Relaxed structures: Cd2SSe

In Cd2SSe, every Cd atom was replaced by Ca or Zn. Each began in the structure of Cd2SSe, and the atoms and the lattice relaxed within its symmetry.

Ca2SSe (P3m1), held on the lattice of Cd2SSe, relaxed in PBE (VASP):
{"group": "P3m1", "cell": {"a": 4.291, "c": 7.007}, "sites": [["Ca", "1a", 0, 0, 0.0111], ["Ca", "1b", "1/3", "2/3", 0.4867], ["S", "1a", 0, 0, 0.3807], ["Se", "1b", "1/3", "2/3", 0.8714]]}
